Computed properties of MoW3O6 (R3)

MoW3O6 was derived from Mo2O3 (R-3c) by replacing 75% of the Mo by W in an ordered pattern.

Method
Structure relaxed by r2SCAN in the program VASP.

Computing times, on virtual CPUs of a shared Intel Xeon server
Method | k-points | One run
r2SCAN (VASP) | 8×8×8 | not given
r2SCAN (GPAW) | 8×8×8 | 9.5 min on 8 CPUs
HSE06 (VASP) | 8×8×8 | not given
PBEsol+DMFT (w2dynamics) | 8×8×8 | not given
One run is the wall time to compute the 10-atom cell from scratch, at fixed geometry with those k-points, plus any analysis of its bands, orbitals and charges, which differs between methods. HSE06 (VASP) takes its exact exchange from every second k-point along each axis. DMFT's k-points and times are for primitive cells, which can have fewer atoms, and one run covers its bands and all the iterations of its loop.

The density of states is a broadened average over interpolated bands, and can be 20% or more from the value at the Fermi level itself.

Structure
The crystal is trigonal (R3). Its primitive cell in POSCAR format:
MoW3O6
1.0
4.6263 0 0
2.3131 0 -4.0065
-2.3131 5.7351 1.3355
O W Mo
6 3 1
Direct
0.0803 0.4237 0.2507
0.9166 0.5851 0.7497
0.7467 0.0803 0.2507
0.248 0.9166 0.7497
0.4237 0.7467 0.2507
0.5851 0.248 0.7497
0.6631 0.6631 0.9894
0.3365 0.3365 0.0095
0.8367 0.8367 0.5102
0.1633 0.1633 0.4899

Properties
Property | r2SCAN
Formation energy (eV/atom) | −1.732
Volume per atom (Å³) | 10.63
Density of states within 0.4 eV of E_F (states/eV per atom) | 0.12

It has no band gap in r2SCAN, and the states at the Fermi level are mainly W d and Mo d. It has none in HSE06 either. The machine-learned potential MACE-MPA-0 has no result, as it relaxes the crystal to another structure. Dynamical mean-field theory (PBEsol+DMFT in w2dynamics; U = 3.7 eV and J = 0.53 eV on Mo d; a static U of 8 eV on O p) describes the paramagnet at 600 K. Such results depend on U and J, and some true Mott insulators stay metals. The paramagnet is a Fermi liquid. It has a mass enhancement of 1.0 and no large unscreened d moment.

Stability
Its r2SCAN energy of mixing from Mo2O3 and W2O3 in the R-3c structure is −7 meV/atom.